Relaxed structures: TiSi2

In TiSi2, one Si atom in 20 (12-fold site) was replaced by Al or Ge. All runs used one cell of 30 atoms, in which the atoms and the lattice relaxed.

TiSi2 (C2/c), relaxed in PBEsol (GPAW):
{"group": "C2/c", "cell": {"a": 3.52, "b": 13.359, "c": 3.563, "beta": 90.02}, "sites": [["Si", "4e", 0, 0.2496, 0.75], ["Si", "4e", 0, 0.4399, 0.25], ["Ti", "4e", 0, 0.1024, 0.25]]}

Al substituting for Si (12-fold site) in TiSi2 (C2/c), 1 in 20, relaxed in PBEsol (GPAW):
30
Lattice="1.7661 6.6661 3.5786 -1.7661 6.6661 -3.5786 -7.0596 0 3.5762" pbc="T T T"
Si -1.765 3.372 -0.898
Si -3.5 5.88 -0.908
Ti -1.773 8.036 -0.896
Ti -5.251 5.312 0.838
Ti -0.038 11.98 0.839
Si -1.767 0.817 0.89
Si -3.53 3.327 0.894
Si 0.001 3.342 0.899
Ti -1.809 5.312 0.949
Si -7.062 7.417 0.916
Si 0.002 7.417 0.871
Si -3.53 7.474 0.894
Si -5.296 9.991 0.897
Si -1.764 9.991 0.89
Ti -3.53 11.981 0.894
Ti -7.06 1.382 2.682
Ti -3.532 1.368 2.686
Si -1.769 3.344 2.689
Si -5.295 3.372 2.685
Al -7.06 5.683 2.682
Si -3.56 5.88 2.696
Si -0.014 5.875 2.682
Ti -5.287 8.036 2.683
Ti -1.762 8.034 2.68
Si -7.06 10.002 2.682
Si -3.525 10.011 2.677
Si -5.279 12.541 2.684
Ti -5.256 5.314 4.527
Si -3.527 7.483 4.476
Si -5.295 10.008 4.467

Ge substituting for Si (12-fold site) in TiSi2 (C2/c), 1 in 20, relaxed in PBEsol (GPAW):
30
Lattice="1.7635 6.7009 3.568 -1.7635 6.7009 -3.568 -7.0507 0 3.5664" pbc="T T T"
Si -1.77 3.348 -0.894
Si -3.522 5.896 -0.897
Ti -1.77 8.081 -0.893
Si -1.763 0.801 0.89
Si -3.525 3.34 0.891
Si -0.003 3.34 0.897
Ti -5.274 5.319 0.88
Ti -1.777 5.319 0.903
Si -7.049 7.548 0.877
Si -3.525 7.499 0.891
Si -0.002 7.548 0.905
Si -5.284 10.046 0.895
Si -1.767 10.046 0.887
Ti -3.525 12.029 0.891
Ti -0.012 12.02 0.876
Ti -7.051 1.375 2.675
Ti -3.521 1.372 2.674
Si -5.281 3.348 2.676
Si -1.766 3.354 2.677
Ge -7.051 5.863 2.675
Si -3.529 5.896 2.68
Si -0.005 5.906 2.666
Ti -5.281 8.081 2.676
Ti -1.766 8.073 2.677
Si -7.051 10.055 2.675
Si -3.522 10.055 2.674
Si -5.283 12.607 2.684
Ti -5.276 5.319 4.474
Si -3.524 7.502 4.461
Si -5.285 10.041 4.453
